Relaxed structures: HfTaW2Si4C8

In HfTaW2Si4C8, every Hf atom was replaced by Ti or Nb. Each began in the structure of HfTaW2Si4C8, and the atoms and the lattice relaxed within its symmetry.

HfTaW2Si4C8 (Cm), relaxed in r2SCAN (VASP):
{"group": "Cm", "cell": {"a": 22.706, "b": 3.179, "c": 5.506, "beta": 103.59}, "sites": [["C", "2a", 0.0115, 0, 0.3404], ["C", "2a", 0.0144, 0.5, 0.8568], ["C", "2a", 0.1251, 0, 0.79], ["C", "2a", 0.1254, 0.5, 0.2941], ["C", "2a", 0.2362, 0.5, 0.0668], ["C", "2a", 0.2398, 0, 0.5695], ["C", "2a", 0.3789, 0.5, 0.872], ["C", "2a", 0.381, 0, 0.3874], ["Hf", "2a", 0.3368, 0.5, 0.1715], ["Si", "2a", 0.0985, 0, 0.4324], ["Si", "2a", 0.1003, 0.5, 0.9352], ["Si", "2a", 0.2126, 0, 0.8773], ["Si", "2a", 0.2132, 0.5, 0.3779], ["Ta", "2a", 0.3389, 0, 0.672], ["W", "2a", 0.4695, 0.5, 0.9632], ["W", "2a", 0.4699, 0, 0.4788]]}

TaTiW2Si4C8 (Cm), relaxed in PBEsol (VASP):
{"group": "Cm", "cell": {"a": 22.472, "b": 3.14, "c": 5.441, "beta": 103.99}, "sites": [["C", "2a", 0.0123, 0, 0.6811], ["C", "2a", 0.0127, 0.5, 0.1786], ["C", "2a", 0.1262, 0.5, 0.9591], ["C", "2a", 0.1264, 0, 0.4596], ["C", "2a", 0.2402, 0, 0.9064], ["C", "2a", 0.2409, 0.5, 0.4071], ["C", "2a", 0.3755, 0.5, 0.8698], ["C", "2a", 0.3765, 0, 0.3816], ["Si", "2a", 0.0999, 0, 0.7659], ["Si", "2a", 0.1, 0.5, 0.2667], ["Si", "2a", 0.2149, 0.5, 0.0502], ["Si", "2a", 0.2153, 0, 0.5459], ["Ta", "2a", 0.338, 0, 0.0076], ["Ti", "2a", 0.3385, 0.5, 0.5026], ["W", "2a", 0.4672, 0.5, 0.9687], ["W", "2a", 0.4675, 0, 0.4679]]}

TaNbW2Si4C8 (Cm), relaxed in PBEsol (VASP):
{"group": "Cm", "cell": {"a": 22.742, "b": 3.136, "c": 5.43, "beta": 103.81}, "sites": [["C", "2a", 0.1218, 0.5, 0.6201], ["C", "2a", 0.1224, 0, 0.1241], ["C", "2a", 0.2601, 0.5, 0.0935], ["C", "2a", 0.2609, 0, 0.5941], ["C", "2a", 0.3736, 0, 0.0406], ["C", "2a", 0.3738, 0.5, 0.5403], ["C", "2a", 0.4859, 0.5, 0.3189], ["C", "2a", 0.4859, 0, 0.8193], ["Nb", "2a", 0.1634, 0, 0.4981], ["Si", "2a", 0.2865, 0, 0.9532], ["Si", "2a", 0.2866, 0.5, 0.4533], ["Si", "2a", 0.4003, 0.5, 0.2336], ["Si", "2a", 0.4003, 0, 0.7337], ["Ta", "2a", 0.1627, 0.5, 0.9951], ["W", "2a", 0.0319, 0.5, 0.5313], ["W", "2a", 0.0321, 0, 0.0321]]}
